Be2CuGaS4 (I-42m)

The starting structure is a calculated one, made by putting other elements into a structure from the Materials Project or the Crystallography Open Database and relaxing it with the learned potential PET-OMat.

VASP relaxed the cell in PBEsol, with PBE PAW potentials (Be, S, Cu, Ga_d), a 500 eV cutoff, Gaussian smearing of 0.02 eV. That geometry also served for LDA+U (Quantum ESPRESSO; U = 5.5 eV on Cu 3d and 7 eV on Zn 3d with atomic projectors). A copy was also relaxed with the hybrid HSE06 (VASP).

Computing times, on virtual CPUs of a shared Intel Xeon server
Method | k-points | One run
PBEsol (VASP) | 7×7×7 | not given
LDA+U (Quantum ESPRESSO) | 7×7×7 | not given
r2SCAN (GPAW) | 7×7×7 | 2.4 min on 4 CPUs
TASK (GPAW) | 7×7×7 | 2.5 min on 2 CPUs
HSE06 (VASP) | 3×3×3 | not given
HSE12s (VASP) | 3×3×3 | not given
One run is the wall time to compute the 8-atom cell from scratch, at fixed geometry with those k-points, plus any analysis of its bands, orbitals and charges, which differs between methods. Semilocal runs correct the energies, forces and stresses of HSE06 (VASP) and HSE12s (VASP) for a coarse k-mesh, and a single run's time leaves them out.

The formation energy's elemental references include the S8 molecule. The HSE06 k-mesh is coarse, which can put its gap about 0.05 eV off.

Tetragonal, I-42m (No. 121), with a = 5.046 Å, c = 10.145 Å
Be 4d (0, 1/2, 1/4)
S 8i (0.252, 0.252, 0.3633)
Cu 2a (0, 0, 0)
Ga 2b (0, 0, 1/2)

Be has 4 S at 2.12 Å; Ga has 4 S at 2.27 Å; Cu has 4 S at 2.25 Å.

At 0 K, PBEsol finds no imaginary vibration at the zone centre.

Property | PBEsol | HSE06 | LDA+U
Band gap (eV) | 2.12 | 3.42 | 2.34
Formation energy (eV/atom) | −0.834 | −0.918 | n/a
Volume per atom (Å³) | 16.15 | 16.46 | n/a
Mean static permittivity | 9.0 | n/a | n/a
Bulk modulus (GPa) | 93 | n/a | n/a
Harmonic-mean electron mass (m_e) | 0.499 | 0.415 | 0.473

In PBEsol the gap is indirect; the valence edge is mainly Cu d and S p; the conduction edge is mainly Ga s and S p. Local-orbital LDA in the program GPAW disagrees on the harmonic-mean electron mass, giving 0.660 m_e.